Relaxed structures: IrPtNi2Al4

In IrPtNi2Al4, one Ni atom in 8 (next to 8 Al, 4 Ir, 1 Ni and 1 Pt) was replaced by Cu or Pd. All runs used one cell of 32 atoms, in which the atoms and the lattice relaxed.

IrPtNi2Al4 (Cm), relaxed in r2SCAN:
{"group": "Cm", "cell": {"a": 5.746, "b": 5.745, "c": 6.917, "beta": 114.52}, "sites": [["Al", "4b", 0.1239, 0.25, 0.7478], ["Al", "4b", 0.3771, 0.25, 0.2543], ["Ir", "2a", 0.2539, 0.5, 0.5078], ["Ni", "2a", 0.2451, 0, 0.4902], ["Ni", "2a", 0.4966, 0.5, 0.9931], ["Pt", "2a", 0.0024, 0.5, 0.0047]]}

IrPtNi2Al4 (Cm), relaxed in PBEsol:
{"group": "Cm", "cell": {"a": 5.741, "b": 5.739, "c": 6.907, "beta": 114.54}, "sites": [["Al", "4b", 0.1239, 0.25, 0.7478], ["Al", "4b", 0.3771, 0.25, 0.2543], ["Ir", "2a", 0.2536, 0.5, 0.5072], ["Ni", "2a", 0.2456, 0, 0.4912], ["Ni", "2a", 0.4961, 0.5, 0.9923], ["Pt", "2a", 0.0026, 0.5, 0.005]]}

IrPtNi2Al4 (Cm), relaxed in r2SCAN+rVV10:
{"group": "Cm", "cell": {"a": 5.734, "b": 5.734, "c": 6.899, "beta": 114.53}, "sites": [["Al", "4b", 0.1239, 0.25, 0.7478], ["Al", "4b", 0.3771, 0.25, 0.2542], ["Ir", "2a", 0.2536, 0.5, 0.5073], ["Ni", "2a", 0.2455, 0, 0.491], ["Ni", "2a", 0.4965, 0.5, 0.993], ["Pt", "2a", 0.0024, 0.5, 0.0046]]}

IrPtNi2Al4 (Cm), relaxed in HSE06:
{"group": "Cm", "cell": {"a": 5.748, "b": 5.744, "c": 6.907, "beta": 114.58}, "sites": [["Al", "4b", 0.124, 0.25, 0.7481], ["Al", "4b", 0.3776, 0.2501, 0.255], ["Ir", "2a", 0.2523, 0.5, 0.5046], ["Ni", "2a", 0.2486, 0, 0.497], ["Ni", "2a", 0.4909, 0.5, 0.9822], ["Pt", "2a", 0.005, 0.5, 0.0101]]}

Cu substituting for Ni (next to 8 Al, 4 Ir, 1 Ni and 1 Pt) in IrPtNi2Al4 (Cm), 1 in 8, relaxed in r2SCAN:
32
Lattice="2.0524 -2.0524 6.2067 -8.2016 0.0028 -0.0017 0.0028 -8.2016 0.0017" pbc="T T T"
Ni -0.001 -8.198 0.018
Ni -4.095 -8.198 0.077
Ni -4.096 -4.103 0.057
Ni -0.001 -4.104 0.077
Al -6.149 -8.194 1.551
Al -2.047 -8.203 1.558
Al 0.004 -6.152 1.558
Al -4.101 -6.146 1.566
Al -6.145 -4.105 1.559
Al -2.053 -4.097 1.566
Al -4.094 -2.054 1.559
Al -0.004 -2.05 1.551
Ir -0.003 -8.196 3.043
Ir -4.091 -8.195 3.058
Ni -6.151 -6.152 3.133
Ni -2.046 -6.153 3.137
Ir -4.093 -4.106 3.076
Ir -0.003 -4.108 3.058
Ni -2.046 -2.048 3.133
Cu -6.151 -2.048 3.217
Al -6.152 -8.155 4.643
Al -2.043 -8.197 4.624
Al -4.093 -6.154 4.626
Al -0.002 -6.156 4.624
Al -6.151 -4.146 4.643
Al -2.045 -4.106 4.626
Al -4.053 -2.047 4.643
Al -0.044 -2.047 4.643
Pt -4.094 -8.198 6.168
Pt -0.001 -8.198 6.186
Pt -4.094 -4.105 6.164
Pt -0.001 -4.104 6.168

Cu substituting for Ni (next to 8 Al, 4 Ir, 1 Ni and 1 Pt) in IrPtNi2Al4 (Cm), 1 in 8, relaxed in PBEsol:
32
Lattice="2.0471 -2.0471 6.2137 -8.1821 0.0024 -0.0013 0.0024 -8.1821 0.0013" pbc="T T T"
Ni -0.002 -8.178 0.022
Ni -4.084 -8.177 0.082
Ni -4.086 -4.094 0.059
Ni -0.003 -4.095 0.082
Al -6.135 -8.175 1.55
Al -0.005 -2.045 1.55
Al -2.042 -8.183 1.561
Al -4.092 -6.131 1.57
Al 0.004 -6.138 1.561
Al -6.13 -4.096 1.558
Al -2.049 -4.088 1.57
Al -4.084 -2.05 1.558
Ir -4.086 -8.18 3.063
Ir 0 -8.18 3.051
Ni -6.137 -6.138 3.132
Ni -2.041 -6.139 3.136
Ir -4.087 -4.093 3.083
Ir 0 -4.094 3.063
Ni -2.041 -2.043 3.132
Cu -6.137 -2.042 3.214
Al -2.038 -8.177 4.628
Al -4.083 -6.14 4.629
Al -0.003 -6.141 4.628
Al -2.039 -4.097 4.629
Al -6.138 -8.135 4.651
Al -6.138 -4.137 4.651
Al -4.043 -2.042 4.651
Al -0.044 -2.041 4.651
Pt -4.084 -8.177 6.173
Pt -0.003 -8.177 6.193
Pt -4.084 -4.096 6.167
Pt -0.003 -4.095 6.173

Cu substituting for Ni (next to 8 Al, 4 Ir, 1 Ni and 1 Pt) in IrPtNi2Al4 (Cm), 1 in 8, relaxed in r2SCAN+rVV10:
32
Lattice="2.0487 -2.0487 6.19 -8.1841 0.0048 -0.0019 0.0048 -8.1841 0.0019" pbc="T T T"
Ni 0.002 -8.181 0.018
Ni -4.084 -8.18 0.076
Ni -4.086 -4.093 0.055
Ni 0 -4.095 0.076
Al -6.134 -8.176 1.547
Al -0.003 -2.045 1.547
Al -2.04 -8.185 1.554
Al -4.09 -6.132 1.562
Al 0.005 -6.139 1.554
Al -6.13 -4.094 1.555
Al -2.048 -4.089 1.562
Al -4.085 -2.049 1.555
Ir 0 -8.179 3.039
Ir -4.081 -8.177 3.052
Ni -6.136 -6.138 3.12
Ni -2.04 -6.14 3.126
Ir -4.083 -4.096 3.069
Ir -0.002 -4.099 3.052
Ni -2.042 -2.043 3.12
Cu -6.138 -2.042 3.204
Al -2.037 -8.179 4.613
Al -6.136 -8.136 4.63
Al -4.083 -6.14 4.614
Al 0 -6.143 4.613
Al -6.137 -4.135 4.631
Al -2.039 -4.096 4.614
Al -4.044 -2.042 4.631
Al -0.043 -2.043 4.63
Pt -4.084 -4.095 6.148
Pt -4.083 -8.18 6.154
Pt 0.002 -8.181 6.17
Pt 0 -4.096 6.154

Cu substituting for Ni (next to 8 Al, 4 Ir, 1 Ni and 1 Pt) in IrPtNi2Al4 (Cm), 1 in 8, relaxed in HSE06:
32
Lattice="2.054 -2.054 6.189 -8.2093 0.0051 -0.0005 0.0051 -8.2093 0.0005" pbc="T T T"
Ni 0.001 -8.205 0.076
Ni -4.098 -4.106 0.135
Ni -4.101 -8.207 0.155
Ni 0.002 -4.103 0.155
Al -6.155 -8.201 1.551
Al -2.047 -8.202 1.55
Al -4.095 -6.153 1.554
Al -0.002 -6.157 1.55
Al -6.151 -4.106 1.554
Al -2.051 -4.109 1.554
Al -4.098 -2.053 1.554
Al -0.003 -2.05 1.551
Ni -6.155 -6.155 3.036
Ni -2.049 -2.049 3.036
Ir -4.086 -8.194 3.088
Ir -0.009 -8.195 3.06
Ni -2.047 -6.158 3.084
Ir -4.087 -4.117 3.088
Ir -0.01 -4.118 3.088
Cu -6.155 -2.049 3.17
Al -2.046 -8.202 4.614
Al -6.154 -8.136 4.617
Al -4.093 -6.155 4.619
Al -0.003 -6.159 4.614
Al -6.154 -4.172 4.62
Al -2.049 -4.112 4.619
Al -4.032 -2.05 4.62
Al -0.068 -2.05 4.617
Pt -4.105 -8.212 6.127
Pt 0.01 -8.214 6.121
Pt -4.107 -4.097 6.12
Pt 0.008 -4.099 6.127

Pd substituting for Ni (next to 8 Al, 4 Ir, 1 Ni and 1 Pt) in IrPtNi2Al4 (Cm), 1 in 8, relaxed in r2SCAN:
32
Lattice="2.0471 -2.0471 6.2728 -8.182 0.0032 -0.0011 0.0032 -8.182 0.0011" pbc="T T T"
Ni 0.008 -8.186 0.044
Ni -4.092 -4.086 0.05
Ni -4.092 -8.185 0.082
Ni 0.006 -4.087 0.082
Al -6.138 -8.15 1.564
Al -2.037 -8.177 1.578
Al -4.085 -6.136 1.576
Al -0.002 -6.141 1.578
Al -6.134 -4.118 1.562
Al -2.042 -4.094 1.576
Al -4.061 -2.044 1.562
Al -0.028 -2.041 1.564
Ir -4.075 -8.169 3.085
Ir -0.008 -8.171 3.088
Ir -4.077 -4.102 3.067
Ir -0.01 -4.104 3.085
Ni -6.134 -6.135 3.179
Ni -2.043 -6.136 3.19
Pd -6.136 -2.043 3.247
Ni -2.044 -2.045 3.179
Al -2.042 -8.172 4.674
Al -6.134 -8.107 4.705
Al -4.078 -6.13 4.671
Al -0.007 -6.137 4.674
Al -6.127 -4.162 4.702
Al -2.049 -4.101 4.671
Al -4.017 -2.051 4.702
Al -0.072 -2.045 4.705
Pt -4.088 -8.181 6.223
Pt 0.002 -8.181 6.237
Pt -4.088 -4.09 6.243
Pt 0.002 -4.091 6.223

Pd substituting for Ni (next to 8 Al, 4 Ir, 1 Ni and 1 Pt) in IrPtNi2Al4 (Cm), 1 in 8, relaxed in PBEsol:
32
Lattice="2.0432 -2.0432 6.272 -8.1663 0.0036 -0.0009 0.0036 -8.1663 0.0009" pbc="T T T"
Ni 0.008 -8.171 0.04
Ni -4.083 -8.169 0.084
Ni -4.084 -4.079 0.053
Ni 0.006 -4.079 0.084
Al -2.033 -8.162 1.578
Al -6.127 -8.132 1.563
Al -4.078 -6.125 1.577
Al -0.001 -6.13 1.578
Al -6.123 -4.112 1.561
Al -2.038 -4.085 1.577
Al -4.051 -2.04 1.561
Al -0.03 -2.036 1.563
Ir -4.069 -8.155 3.088
Ir -0.006 -8.157 3.092
Ir -4.071 -4.092 3.07
Ir -0.007 -4.094 3.088
Ni -6.122 -6.123 3.178
Ni -2.038 -6.124 3.183
Pd -6.124 -2.039 3.234
Ni -2.04 -2.041 3.178
Al -2.038 -8.155 4.674
Al -6.122 -8.094 4.705
Al -4.069 -6.117 4.671
Al -0.007 -6.125 4.674
Al -6.115 -4.151 4.702
Al -2.046 -4.094 4.671
Al -4.012 -2.048 4.702
Al -0.069 -2.041 4.705
Pt -4.079 -8.165 6.219
Pt 0.002 -8.165 6.237
Pt -4.08 -4.083 6.246
Pt 0.002 -4.084 6.219

Pd substituting for Ni (next to 8 Al, 4 Ir, 1 Ni and 1 Pt) in IrPtNi2Al4 (Cm), 1 in 8, relaxed in r2SCAN+rVV10:
32
Lattice="2.0435 -2.0435 6.2528 -8.1664 0.0041 -0.0012 0.0041 -8.1664 0.0012" pbc="T T T"
Ni 0.008 -8.171 0.04
Ni -4.083 -8.169 0.083
Ni -4.084 -4.078 0.05
Ni 0.006 -4.079 0.083
Al -2.032 -8.161 1.573
Al -6.126 -8.134 1.558
Al -4.077 -6.124 1.571
Al -0.001 -6.13 1.573
Al -6.122 -4.109 1.556
Al -2.038 -4.086 1.571
Al -4.053 -2.04 1.556
Al -0.028 -2.036 1.558
Ir -4.067 -8.154 3.078
Ir -0.006 -8.156 3.083
Ir -4.069 -4.093 3.061
Ir -0.008 -4.095 3.078
Ni -6.122 -6.123 3.163
Ni -2.038 -6.124 3.174
Pd -6.124 -2.039 3.232
Ni -2.04 -2.041 3.163
Al -2.037 -8.156 4.661
Al -6.121 -8.09 4.691
Al -4.069 -6.117 4.657
Al -0.006 -6.125 4.661
Al -6.115 -4.154 4.687
Al -2.045 -4.093 4.657
Al -4.009 -2.047 4.687
Al -0.072 -2.041 4.691
Pt -4.079 -8.165 6.204
Pt 0.003 -8.166 6.219
Pt -4.08 -4.082 6.224
Pt 0.003 -4.083 6.204

Pd substituting for Ni (next to 8 Al, 4 Ir, 1 Ni and 1 Pt) in IrPtNi2Al4 (Cm), 1 in 8, relaxed in HSE06:
32
Lattice="2.0427 -2.0427 6.2722 -8.1746 -0.0009 0.0009 -0.0009 -8.1746 -0.0009" pbc="T T T"
Ni -4.093 -8.179 0.144
Ni 0.003 -8.178 0.104
Ni -4.092 -4.083 0.119
Ni 0.004 -4.082 0.144
Al -6.138 -8.15 1.561
Al -2.04 -8.168 1.577
Al -4.082 -6.133 1.575
Al -0.007 -6.136 1.577
Al -6.132 -4.113 1.56
Al -2.043 -4.094 1.575
Al -4.063 -2.043 1.56
Al -0.025 -2.037 1.561
Ir -4.077 -8.163 3.108
Ir -0.013 -8.163 3.108
Ni -6.132 -6.132 3.13
Ni -2.044 -6.131 3.148
Ir -4.076 -4.099 3.086
Ir -0.012 -4.099 3.108
Ni -2.043 -2.044 3.13
Pd -6.132 -2.044 3.222
Al -2.045 -8.161 4.67
Al -6.133 -8.096 4.7
Al -4.075 -6.126 4.666
Al -0.014 -6.13 4.67
Al -6.127 -4.167 4.696
Al -2.049 -4.101 4.666
Al -4.009 -2.048 4.696
Al -0.079 -2.043 4.7
Pt -4.089 -8.174 6.196
Pt -0.002 -8.174 6.203
Pt -4.089 -4.086 6.2
Pt -0.001 -4.086 6.196
